Relaxed structures: Sr2ScSbO6

Biaxial strain was applied to Sr2ScSbO6 in the (110) plane. Positive strain is tensile. Indices refer to the conventional cell of the ordered crystal (I4/m). The atoms and the rest of the lattice relaxed, so that the only stress is the imposed one.

Sr2ScSbO6 (I4/m), relaxed in r2SCAN+rVV10:
{"group": "I4/m", "cell": {"a": 5.644, "c": 8.108}, "sites": [["O", "4e", 0, 0, 0.2561], ["O", "8h", 0.1998, 0.287, 0.5], ["Sb", "2b", 0, 0, 0.5], ["Sc", "2a", 0, 0, 0], ["Sr", "4d", 0, 0.5, 0.25]]}

Sr2ScSbO6 (I4/m), -0.8% biaxial strain in the (110) plane, relaxed in r2SCAN:
{"group": "C2/m", "cell": {"a": 7.943, "b": 8.061, "c": 5.652, "beta": 134.61}, "sites": [["O", "4g", 0, 0.2558, 0], ["O", "4i", 0.2005, 0.5, 0.9137], ["O", "4i", 0.2148, 0, 0.5143], ["Sb", "2b", 0, 0.5, 0], ["Sc", "2a", 0, 0, 0], ["Sr", "4h", 0, 0.2506, 0.5]]}

Sr2ScSbO6 (I4/m), -0.8% biaxial strain in the (110) plane, relaxed in PBEsol:
{"group": "C2/m", "cell": {"a": 7.914, "b": 8.05, "c": 5.631, "beta": 134.61}, "sites": [["O", "4g", 0, 0.2547, 0], ["O", "4i", 0.1972, 0.5, 0.905], ["O", "4i", 0.2096, 0, 0.5122], ["Sb", "2b", 0, 0.5, 0], ["Sc", "2a", 0, 0, 0], ["Sr", "4h", 0, 0.2506, 0.5]]}

Sr2ScSbO6 (I4/m), -0.8% biaxial strain in the (110) plane, relaxed in r2SCAN+rVV10:
{"group": "C2/m", "cell": {"a": 7.918, "b": 8.043, "c": 5.634, "beta": 134.61}, "sites": [["O", "4g", 0, 0.2557, 0], ["O", "4i", 0.2001, 0.5, 0.9125], ["O", "4i", 0.2141, 0, 0.5139], ["Sb", "2b", 0, 0.5, 0], ["Sc", "2a", 0, 0, 0], ["Sr", "4h", 0, 0.2506, 0.5]]}

Sr2ScSbO6 (I4/m), +0.8% biaxial strain in the (110) plane, relaxed in r2SCAN:
{"group": "C2/m", "cell": {"a": 7.97, "b": 8.191, "c": 5.67, "beta": 134.62}, "sites": [["O", "4g", 0, 0.2567, 0], ["O", "4i", 0.1999, 0.5, 0.9125], ["O", "4i", 0.2143, 0, 0.5145], ["Sb", "2b", 0, 0.5, 0], ["Sc", "2a", 0, 0, 0], ["Sr", "4h", 0, 0.2506, 0.5]]}

Sr2ScSbO6 (I4/m), +0.8% biaxial strain in the (110) plane, relaxed in PBEsol:
{"group": "C2/m", "cell": {"a": 7.941, "b": 8.179, "c": 5.649, "beta": 134.62}, "sites": [["O", "4g", 0, 0.2555, 0], ["O", "4i", 0.1966, 0.5, 0.904], ["O", "4i", 0.2091, 0, 0.5124], ["Sb", "2b", 0, 0.5, 0], ["Sc", "2a", 0, 0, 0], ["Sr", "4h", 0, 0.2506, 0.5]]}

Sr2ScSbO6 (I4/m), +0.8% biaxial strain in the (110) plane, relaxed in r2SCAN+rVV10:
{"group": "C2/m", "cell": {"a": 7.944, "b": 8.173, "c": 5.652, "beta": 134.62}, "sites": [["O", "4g", 0, 0.2566, 0], ["O", "4i", 0.1993, 0.5, 0.9112], ["O", "4i", 0.2135, 0, 0.5141], ["Sb", "2b", 0, 0.5, 0], ["Sc", "2a", 0, 0, 0], ["Sr", "4h", 0, 0.2506, 0.5]]}

Sr2ScSbO6 (I4/m), +1.6% biaxial strain in the (110) plane, relaxed in r2SCAN:
{"group": "C2/m", "cell": {"a": 7.935, "b": 8.256, "c": 5.68, "beta": 134.26}, "sites": [["O", "4g", 0, 0.2572, 0], ["O", "4i", 0.1995, 0.5, 0.9111], ["O", "4i", 0.2148, 0, 0.5155], ["Sb", "2b", 0, 0.5, 0], ["Sc", "2a", 0, 0, 0], ["Sr", "4h", 0, 0.2512, 0.5]]}

Sr2ScSbO6 (I4/m), +1.6% biaxial strain in the (110) plane, relaxed in PBEsol:
{"group": "C2/m", "cell": {"a": 7.906, "b": 8.244, "c": 5.658, "beta": 134.26}, "sites": [["O", "4g", 0, 0.256, 0], ["O", "4i", 0.1962, 0.5, 0.9025], ["O", "4i", 0.2097, 0, 0.5133], ["Sb", "2b", 0, 0.5, 0], ["Sc", "2a", 0, 0, 0], ["Sr", "4h", 0, 0.2512, 0.5]]}

Sr2ScSbO6 (I4/m), +1.6% biaxial strain in the (110) plane, relaxed in r2SCAN+rVV10:
{"group": "C2/m", "cell": {"a": 7.909, "b": 8.238, "c": 5.661, "beta": 134.26}, "sites": [["O", "4g", 0, 0.257, 0], ["O", "4i", 0.1989, 0.5, 0.9096], ["O", "4i", 0.214, 0, 0.5151], ["Sb", "2b", 0, 0.5, 0], ["Sc", "2a", 0, 0, 0], ["Sr", "4h", 0, 0.2512, 0.5]]}

Sr2ScSbO6 (I4/m), +1.6% biaxial strain in the (110) plane, other dimensions held, relaxed in r2SCAN:
{"group": "C2/m", "cell": {"a": 8.007, "b": 8.256, "c": 5.708, "beta": 134.55}, "sites": [["O", "4g", 0, 0.2572, 0], ["O", "4i", 0.2007, 0.5, 0.9144], ["O", "4i", 0.2157, 0, 0.5153], ["Sb", "2b", 0, 0.5, 0], ["Sc", "2a", 0, 0, 0], ["Sr", "4h", 0, 0.2508, 0.5]]}

Sr2ScSbO6 (I4/m), +1.6% biaxial strain in the (110) plane, other dimensions held, relaxed in PBEsol:
{"group": "C2/m", "cell": {"a": 7.978, "b": 8.244, "c": 5.686, "beta": 134.55}, "sites": [["O", "4g", 0, 0.256, 0], ["O", "4i", 0.1974, 0.5, 0.9058], ["O", "4i", 0.2105, 0, 0.5131], ["Sb", "2b", 0, 0.5, 0], ["Sc", "2a", 0, 0, 0], ["Sr", "4h", 0, 0.2507, 0.5]]}

Sr2ScSbO6 (I4/m), +1.6% biaxial strain in the (110) plane, other dimensions held, relaxed in r2SCAN+rVV10:
{"group": "C2/m", "cell": {"a": 7.982, "b": 8.238, "c": 5.689, "beta": 134.55}, "sites": [["O", "4g", 0, 0.257, 0], ["O", "4i", 0.2, 0.5, 0.4852], ["O", "4i", 0.2129, 0, 0.9131], ["Sb", "2b", 0, 0.5, 0], ["Sc", "2a", 0, 0, 0], ["Sr", "4h", 0, 0.2492, 0.5]]}
